Computed properties of ZrVS2Se2 (P2/m)

The starting structure is that of ZrS2 (P-3m1), with half of the Zr replaced by V and half of the S replaced by Se in one ordered arrangement.

r2SCAN+D3(BJ): meta-GGA DFT (VASP), gave the structure
rev-vdW-DF2: plane-wave DFT (VASP), relaxed for itself
LDA: plane-wave DFT (Quantum ESPRESSO), at the r2SCAN+D3(BJ) geometry

Computing times, on virtual CPUs of a shared AMD EPYC server
Method | k-points | One run
r2SCAN+D3(BJ) (VASP) | 6×10×6 | not given
r2SCAN+D3(BJ) (GPAW) | 6×10×6 | 8.6 min on 8 CPUs
rev-vdW-DF2 (VASP) | 6×10×6 | not given
LDA (Quantum ESPRESSO) | 6×10×6 | not given
r2SCAN+D3(BJ)+SOC (VASP) | 6×10×6 | not given
TASK (VASP) | 6×10×6 | not given
PBEsol+DMFT (w2dynamics) | 10×6×6 | not given
One run is the wall time to compute the 6-atom cell from scratch, at fixed geometry with those k-points, plus any analysis of its bands, orbitals and charges, which differs between methods. DMFT's k-points and times are for primitive cells, which can have fewer atoms, and one run covers its bands and all the iterations of its loop.

r2SCAN+D3(BJ) tends to overstate a metal's moments. The formation energy's elemental references include the S8 molecule. The density of states is a broadened average over interpolated bands, and can be 20% or more from the value at the Fermi level itself. Bulk ZrVS2Se2 was computed with parallel spins. At its relaxed geometry under rev-vdW-DF2, the lower of two antiparallel starts ends within 15 meV per magnetic atom, so the true order is left open. That test may not hold for r2SCAN+D3(BJ), which finds much larger moments.

The crystal is monoclinic (P2/m). Its primitive cell in fractional coordinates:
a, b, c = 5.953, 3.533, 6.118 Å; α, β, γ = 90°, 89.14°, 90°
S 0.2282 0.5 0.8466
S 0.7718 0.5 0.1534
V 0 0 0
Se 0.7245 0 0.6848
Se 0.2755 0 0.3152
Zr 0 0.5 0.5

Property | r2SCAN+D3(BJ) | rev-vdW-DF2 | LDA
Formation energy (eV/atom) | −1.264 | −1.123 | n/a
Spin moment per atom (μB) | 0.18 | 0.17 | 0.16
Volume per atom (Å³) | 21.44 | 20.89 | n/a
Density of states at E_F (states/eV per atom) | 0.33 | 0.54 | 0.65

It has no band gap in r2SCAN+D3(BJ). The hybrid HSE06+D3(BJ) in the program VASP has no result, as it failed a test of convergence. Dynamical mean-field theory (PBEsol+DMFT in w2dynamics; U = 4.9 eV and J = 0.64 eV on V d; a static U of 3 eV on S p and 3 eV on Se p) describes the paramagnet at 600 K. Such results depend on U and J, and some true Mott insulators stay metals. The paramagnet is a metal whose quasiparticles are damped, so its mass enhancement is rough. It has a mass enhancement of 1.8 and unscreened d moments of up to 1.0 μB.